Relaxed structures: TiIr2

In TiIr2, one Ir atom in 24 (next to 7 Ir and 5 Ti) was replaced by Fe, Ag or Pt. All runs used one cell of 36 atoms, in which the atoms and the lattice relaxed.

Fe substituting for Ir (next to 7 Ir and 5 Ti) in TiIr2 (C2/m), 1 in 24, spin-polarized, relaxed in r2SCAN:
36
Lattice="2.8285 5.8243 5.2141 2.8285 -5.8243 5.2141 8.5884 0 -0.0037" pbc="T T T"
Ir 8.586 0 -0.001
Ti 2.741 0 0.921
Ir 5.323 0 1.713
Ir 3.554 -1.912 2.611
Ir 7.887 0 2.616
Ir 3.554 1.912 2.611
Fe 10.415 0 3.434
Ir 10.398 -3.869 3.485
Ir 6.1 -1.938 3.515
Ir 6.1 1.938 3.515
Ir 10.398 3.869 3.485
Ti 4.371 -3.862 4.26
Ti 8.672 -1.952 4.268
Ti 4.388 0 4.268
Ti 8.672 1.952 4.268
Ti 4.371 3.862 4.26
Ir 7.143 -3.879 5.216
Ir 11.364 -1.902 5.192
Ir 7.162 0 5.217
Ir 11.364 1.902 5.192
Ir 7.143 3.879 5.216
Ti 9.867 -3.892 6.173
Ti 5.583 -1.939 6.168
Ti 9.837 0 6.194
Ti 5.583 1.939 6.168
Ti 9.867 3.892 6.173
Ir 3.855 -3.888 6.91
Ir 8.143 -1.945 6.94
Ir 3.851 0 6.914
Ir 8.143 1.945 6.94
Ir 3.855 3.888 6.91
Ir 10.682 -1.942 7.821
Ir 6.382 0 7.818
Ir 10.682 1.942 7.821
Ir 8.919 0 8.737
Ti 11.517 0 9.47

Fe substituting for Ir (next to 7 Ir and 5 Ti) in TiIr2 (C2/m), 1 in 24, spin-polarized, relaxed in PBEsol:
36
Lattice="2.8004 5.7921 5.166 2.8004 -5.7921 5.166 8.5499 0 -0.029" pbc="T T T"
Ir 8.547 0 -0.024
Ti 2.727 0 0.93
Ir 1.012 -1.909 1.71
Ir 5.285 0 1.692
Ir 1.012 1.909 1.71
Ir 3.528 -1.906 2.581
Ir 7.849 0 2.579
Ir 3.528 1.906 2.581
Ir 10.348 -3.851 3.428
Fe 10.362 0 3.369
Ir 10.348 3.851 3.428
Ir 6.074 -1.928 3.457
Ir 6.074 1.928 3.457
Ti 4.348 -3.853 4.225
Ti 8.64 -1.917 4.208
Ti 4.324 0 4.217
Ti 8.64 1.917 4.208
Ti 4.348 3.853 4.225
Ir 11.311 -1.898 5.119
Ir 11.311 1.898 5.119
Ir 7.091 -3.855 5.153
Ir 7.089 0 5.155
Ir 7.091 3.855 5.153
Ti 9.799 -3.861 6.086
Ti 5.528 -1.928 6.093
Ti 9.785 0 6.086
Ti 5.528 1.928 6.093
Ti 9.799 3.861 6.086
Ir 8.075 -1.932 6.865
Ir 3.8 0 6.861
Ir 8.075 1.932 6.865
Ir 10.611 -1.933 7.727
Ir 6.333 0 7.745
Ir 10.611 1.933 7.727
Ir 8.871 0 8.627
Ti 11.436 0 9.374

Ag substituting for Ir (next to 7 Ir and 5 Ti) in TiIr2 (C2/m), 1 in 24, relaxed in r2SCAN:
36
Lattice="2.842 5.8387 5.2335 2.842 -5.8387 5.2335 8.6092 0 0.0072" pbc="T T T"
Ti 2.733 0 0.911
Ir 5.316 0 1.727
Ir 3.582 -1.97 2.612
Ir 7.839 0 2.595
Ir 3.582 1.97 2.612
Ir 10.427 -3.88 3.509
Ir 6.112 -1.942 3.531
Ag 10.423 0 3.526
Ir 6.112 1.942 3.531
Ir 10.427 3.88 3.509
Ti 4.387 -3.878 4.271
Ti 8.671 -1.989 4.3
Ti 4.434 0 4.297
Ti 8.671 1.989 4.3
Ti 4.387 3.878 4.271
Ir 7.157 -3.893 5.241
Ir 11.443 -1.941 5.24
Ir 7.204 0 5.234
Ir 11.443 1.941 5.24
Ir 7.157 3.893 5.241
Ti 9.899 -3.914 6.203
Ti 5.611 -1.941 6.199
Ti 5.611 1.941 6.199
Ti 9.899 3.914 6.203
Ti 9.877 0 6.283
Ir 3.87 -3.869 6.905
Ir 3.881 0 6.94
Ir 3.87 3.869 6.905
Ir 8.18 -1.95 6.96
Ir 8.18 1.95 6.96
Ir 6.413 0 7.841
Ir 10.722 -1.942 7.866
Ir 10.722 1.942 7.866
Ir 8.948 0 8.778
Ti 11.555 0 9.505
Ir 14.289 0 10.469

Ag substituting for Ir (next to 7 Ir and 5 Ti) in TiIr2 (C2/m), 1 in 24, relaxed in PBEsol:
36
Lattice="2.8166 5.8086 5.1949 2.8166 -5.8086 5.1949 8.5719 0 -0.0143" pbc="T T T"
Ti 2.716 0 0.897
Ir 5.28 0 1.71
Ir 3.56 -1.959 2.588
Ir 7.8 0 2.561
Ir 3.56 1.959 2.588
Ir 10.381 -3.86 3.457
Ir 6.088 -1.933 3.485
Ag 10.376 0 3.477
Ir 6.088 1.933 3.485
Ir 10.381 3.86 3.457
Ti 4.362 -3.861 4.24
Ti 4.362 3.861 4.24
Ti 8.631 -1.973 4.256
Ti 4.403 0 4.267
Ti 8.631 1.973 4.256
Ir 7.111 -3.874 5.191
Ir 11.386 -1.935 5.181
Ir 7.148 0 5.186
Ir 11.386 1.935 5.181
Ir 7.111 3.874 5.191
Ti 9.838 -3.891 6.134
Ti 5.565 -1.932 6.141
Ti 5.565 1.932 6.141
Ti 9.838 3.891 6.134
Ti 9.819 0 6.207
Ir 3.826 -3.853 6.864
Ir 8.117 -1.939 6.902
Ir 3.835 0 6.9
Ir 8.117 1.939 6.902
Ir 3.826 3.853 6.864
Ir 10.656 -1.933 7.79
Ir 6.365 0 7.781
Ir 10.656 1.933 7.79
Ir 8.9 0 8.691
Ti 11.482 0 9.427
Ir 5.631 0 10.386

Pt substituting for Ir (next to 7 Ir and 5 Ti) in TiIr2 (C2/m), 1 in 24, relaxed in r2SCAN:
36
Lattice="2.8398 5.8379 5.223 2.8398 -5.8379 5.223 8.5994 0 0.0089" pbc="T T T"
Ti 2.743 0 0.941
Ir 5.324 0 1.719
Ir 3.574 -1.962 2.608
Ir 7.851 0 2.606
Ir 3.574 1.962 2.608
Ir 10.409 -3.887 3.515
Ir 6.108 -1.947 3.518
Pt 10.413 0 3.542
Ir 6.108 1.947 3.518
Ir 10.409 3.887 3.515
Ti 4.388 -3.889 4.268
Ti 8.68 -1.953 4.279
Ti 4.407 0 4.273
Ti 8.68 1.953 4.279
Ti 4.388 3.889 4.268
Ir 7.145 -3.893 5.228
Ir 2.844 -1.948 5.224
Ir 7.151 0 5.227
Ir 2.844 1.948 5.224
Ir 7.145 3.893 5.228
Ti 9.887 -3.898 6.184
Ti 5.59 -1.946 6.181
Ti 9.879 0 6.224
Ti 5.59 1.946 6.181
Ti 9.887 3.898 6.184
Ir 3.869 -3.891 6.92
Ir 8.171 -1.946 6.94
Ir 3.873 0 6.933
Ir 8.171 1.946 6.94
Ir 3.869 3.891 6.92
Ir 10.71 -1.944 7.845
Ir 6.408 0 7.831
Ir 10.71 1.944 7.845
Ir 8.945 0 8.748
Ti 11.537 0 9.495
Ir 5.679 0 10.443

Pt substituting for Ir (next to 7 Ir and 5 Ti) in TiIr2 (C2/m), 1 in 24, relaxed in PBEsol:
36
Lattice="2.8145 5.8081 5.1852 2.8145 -5.8081 5.1852 8.5626 0 -0.0128" pbc="T T T"
Ti 2.726 0 0.924
Ir 5.286 0 1.705
Ir 3.552 -1.951 2.584
Ir 7.81 0 2.57
Ir 3.552 1.951 2.584
Ir 10.366 -3.867 3.461
Ir 6.084 -1.937 3.473
Pt 10.367 0 3.487
Ir 6.084 1.937 3.473
Ir 10.366 3.867 3.461
Ti 4.362 -3.87 4.238
Ti 8.638 -1.942 4.238
Ti 4.377 0 4.244
Ti 8.638 1.942 4.238
Ti 4.362 3.87 4.238
Ir 7.1 -3.873 5.179
Ir 2.819 -1.939 5.186
Ir 7.106 0 5.178
Ir 2.819 1.939 5.186
Ir 7.1 3.873 5.179
Ti 9.827 -3.878 6.116
Ti 5.547 -1.936 6.124
Ti 5.547 1.936 6.124
Ti 9.827 3.878 6.116
Ti 9.82 0 6.153
Ir 3.825 -3.871 6.878
Ir 8.108 -1.936 6.886
Ir 3.829 0 6.89
Ir 8.108 1.936 6.886
Ir 3.825 3.871 6.878
Ir 10.645 -1.935 7.772
Ir 6.361 0 7.771
Ir 10.645 1.935 7.772
Ir 8.896 0 8.665
Ti 11.466 0 9.417
Ir 5.629 0 10.368

Pt substituting for Ir (next to 7 Ir and 5 Ti) in TiIr2 (C2/m), 1 in 24, relaxed in HSE06:
36
Lattice="2.8315 5.8156 5.2087 2.8315 -5.8156 5.2087 8.5563 0 0.0187" pbc="T T T"
Ti 2.731 0 0.939
Ir 5.299 0 1.723
Ir 3.559 -1.957 2.603
Ir 7.813 0 2.603
Ir 3.559 1.957 2.603
Ir 10.36 -3.873 3.513
Ir 6.081 -1.939 3.512
Pt 10.366 0 3.538
Ir 6.081 1.939 3.512
Ir 10.36 3.873 3.513
Ti 4.371 -3.871 4.256
Ti 8.641 -1.947 4.274
Ti 4.393 0 4.262
Ti 8.641 1.947 4.274
Ti 4.371 3.871 4.256
Ir 7.116 -3.878 5.218
Ir 2.833 -1.94 5.209
Ir 7.124 0 5.217
Ir 2.833 1.94 5.209
Ir 7.116 3.878 5.218
Ti 9.844 -3.886 6.177
Ti 5.568 -1.939 6.17
Ti 9.836 0 6.221
Ti 5.568 1.939 6.17
Ti 9.844 3.886 6.177
Ir 3.858 -3.876 6.904
Ir 8.139 -1.939 6.928
Ir 3.863 0 6.914
Ir 8.139 1.939 6.928
Ir 3.858 3.876 6.904
Ir 10.665 -1.936 7.833
Ir 6.386 0 7.809
Ir 10.665 1.936 7.833
Ir 8.908 0 8.729
Ti 11.491 0 9.472
Ir 5.664 0 10.413
